Crystal record: K3NaS2 (P-4m2)

K3NaS2 was modelled from K3NaTe2 (P-4m2) by replacing Te by S.

Structure relaxed by HSE06 in the program VASP. Also run on that structure: r2SCAN+D4 (VASP). Relaxed separately: r2SCAN (VASP) and the machine-learned potential SevenNet-0.

Computing times, on virtual CPUs of a shared Intel Xeon server
Method | k-points | One run
HSE06 (VASP) | 4×4×3 | 8.3 min on 6 CPUs
r2SCAN (VASP) | 5×5×4 | 2.1 min on 1 CPU
r2SCAN+D4 (VASP) | 5×5×4 | 2.2 min on 1 CPU
MGGAC (VASP) | 5×5×4 | 2 min on 1 CPU
HSEsol (VASP) | 3×3×2 | 2.1 min on 1 CPU
HSE06+BSE (VASP) | 6×6×4 | 15 min on 16 CPUs
SevenNet-0 | n/a | under 1 s on 1 CPU
One run is the wall time to compute the 6-atom cell from scratch, at fixed geometry with those k-points, plus any analysis of its bands, orbitals and charges, which differs between methods. Semilocal runs correct the energies, forces and stresses of HSE06 (VASP) for a coarse k-mesh, and a single run's time leaves them out. The time of a method with +BSE in its name includes its semilocal bands and screening, but not the run whose gap it borrows.

The formation energy's elemental references include the S8 molecule.

data_K3NaS2
_symmetry_space_group_name_H-M 'P-4m2'
_symmetry_Int_Tables_number 115
_cell_length_a 5.117
_cell_length_b 5.117
_cell_length_c 7.231
_cell_angle_alpha 90
_cell_angle_beta 90
_cell_angle_gamma 90
loop_
_atom_site_label
_atom_site_fract_x
_atom_site_fract_y
_atom_site_fract_z
Na1 0 0 0.5
K1 0 0 0
K2 0.5 0.5 0
K3 0.5 0.5 0.5
S1 0 0.5 0.2627

At 0 K, PBEsol in the program VASP finds no imaginary vibration at the zone centre, though SevenNet-0 finds almost no stiffness against one strain.

Property | Method and value
Band gap (eV) | HSE06 gives 3.21, r2SCAN gives 2.67, r2SCAN+D4 gives 2.65
Formation energy (eV/atom) | HSE06 gives −1.100, r2SCAN gives −1.227, SevenNet-0 gives −1.053
Volume per atom (Å³) | HSE06 gives 31.56, r2SCAN gives 31.35, SevenNet-0 gives 32.00
Harmonic-mean electron mass (m_e) | r2SCAN gives 0.361
Harmonic-mean hole mass (m_e) | r2SCAN gives 3.41
Highest TO phonon at Γ (cm⁻¹) | SevenNet-0 gives 184

In HSE06 the gap is indirect; the valence edge is mainly S p; the conduction edge is mainly S s, K s and Na s. Excitons were added by the Bethe-Salpeter equation (HSE06+BSE, in VASP), on r2SCAN bands moved rigidly to the gap of HSE06. In tests, such excitons' binding energies lay 10 to 90% above those of published calculations. The ions are held still. In a polar crystal their screening weakens the real binding, at times severalfold if it is well under 1 eV. The equation's k-mesh and limited bands can put its refractive index 5% off, or 10% near the absorption edge. HSE06's gap is often 1 to 3 eV too narrow in a wide-gap crystal, and about 1 eV in a thin film, which puts the excitons too low by as much, and an index up to 15% too high. In HSE06+BSE, the lowest direct exciton's binding energy is 0.68 eV, the lowest bright exciton's energy is 2.65 eV and the mean refractive index at 589 nm is 2.25. The binding energy counts from the smallest direct gap, and that exciton is bright.